Crystal record: NiAgRu2 (P4mm)

This crystal was derived from NiAgCu2 (P4mm; itself made from Ag by substitution) by replacing Cu by Ru.

Method
Structure relaxed by PBE in the program VASP. Relaxed separately: the machine-learned potential SevenNet-0.

Computing times, on virtual CPUs of a shared server
Method | k-points | One run
PBE (VASP) | 13×13×5 | 66 s on 1 CPU
SevenNet-0 | n/a | under 1 s on 1 CPU
One run is the wall time to compute the 4-atom cell from scratch, at fixed geometry with those k-points, plus any analysis of its bands, orbitals and charges, which differs between methods.

The properties listed below are for a state with no moment on Ni. The plasma energy is the unscreened one, from the bands' slopes on the Fermi surface, which was sampled on a fine grid of its own, and not on the k-mesh. It is not the plasmon's energy, which is shifted by transitions between bands. Among metals that have been measured, Drude fits to optical data mostly come within 10% of such values for simple and noble metals. They are up to about 40% lower for transition metals and their compounds, and lower still for strongly correlated ones. The mean over directions is a root mean square. The product ρλ of resistivity and mean free path follows from the Fermi surface alone, which was sampled on a fine grid of its own, and not on the k-mesh. It assumes one mean free path λ for all electrons, and gives neither ρ nor λ by itself. The smaller it is, the less resistivity a thin film's or wire's surfaces add. As a guide to real films it is rough: among metals that have been measured, fits to resistivity against thickness match it for some, and are larger for most, at times tenfold. The mean over directions is a harmonic one, and can be far from the value in any one direction: here the values in the basal plane and along c differ by a factor of up to 2.3.

Properties
Property | PBE | SevenNet-0
Formation energy (eV/atom) | 0.240 | 0.244
Volume per atom (Å³) | 14.12 | 14.12
Drude plasma energy (mean over directions), in eV | 5.57 | n/a
Resistivity times mean free path, ρλ (mean over directions), in 10⁻¹⁶ Ω m² | 6.78 | n/a

It has no band gap in PBE, and the states at the Fermi level are mainly Ru d and Ni d.

Stability
At 0 K, SevenNet-0 finds no imaginary vibration in a supercell of 64 atoms. In PBE it is unstable against its elements.

Structure
The crystal is tetragonal (P4mm). Its primitive cell in fractional coordinates:
a, b, c = 2.723, 2.723, 7.617 Å; α, β, γ = 90°, 90°, 90°
Ni 0.5 0.5 0.733
Ru 0.5 0.5 0.2759
Ru 0 0 0.5025
Ag 0 0 0.9886